Triclinic NbV3Se10 from first principles

NbV3Se10 was derived from Nb2O5 (C2/c) by replacing O by Se, then replacing 75% of the Nb by V in an ordered pattern.

How was it computed?
Our DFT code relaxed the cell in PBEsol, with our DFT code's soft PAW datasets, plane waves to 420 eV, Gaussian smearing of 0.1 eV. A copy was also relaxed with the machine-learned potential PET-OMat-S.

Computing times, on virtual CPUs of a shared AMD EPYC server
Method | k-points | One run
PBEsol (our DFT code) | 5×5×5 | 3.3 min on 1 CPU
r2SCAN (our DFT code) | 5×5×5 | 2.9 min on 2 CPUs
HSE06 (VASP) | 3×3×3 | not given
PET-OMat-S | n/a | under 1 s on 1 CPU
One run is the wall time to compute the 14-atom cell from scratch, at fixed geometry with those k-points, plus any analysis of its bands, orbitals and charges, which differs between methods.

The density of states is a broadened average over interpolated bands, and can be 20% or more from the value at the Fermi level itself.

Where are the atoms?
The crystal is triclinic (P1). Its primitive cell in POSCAR format:
NbV3Se10
1.0
7.7313 -3.3305 -0.1705
7.5744 2.9276 -0.1375
-1.8304 0.0726 5.9812
Se Nb V
10 1 3
Direct
0.8759 0.1109 0.8089
0.1323 0.8738 0.2074
0.7127 0.4974 0.3979
0.2795 0.5017 0.5876
0.4821 0.2916 0.0943
0.5007 0.7225 0.9003
0.1179 0.288 0.1836
0.8891 0.7187 0.8294
0.6964 0.9259 0.331
0.3117 0.0694 0.6683
0.8997 0.3959 0.7997
0.1025 0.5996 0.1945
0.5714 0.1205 0.7012
0.4281 0.8841 0.2959

What does the calculation predict?
Formation energy (eV/atom): PBEsol gives −0.474, PET-OMat-S gives −0.453
Volume per atom (Å³): PBEsol gives 20.32, PET-OMat-S gives 22.29
Bulk modulus (GPa): PET-OMat-S gives 54
Density of states within 0.4 eV of E_F (states/eV per atom): PBEsol gives 0.68

It has no band gap in PBEsol, and the states at the Fermi level are mainly V d and Se p. The hybrid HSE06 in our DFT code has no result, as its relaxation didn't settle in 14 steps. The hybrid HSE12s in our DFT code has no result, as it relaxes the crystal to another structure.

What is known of its stability?
At 0 K, PET-OMat-S finds no imaginary vibration in a supercell of 28 atoms. Its PBEsol energy of mixing from Nb2Se5 and V2Se5 in the C2/c structure is +4 meV/atom.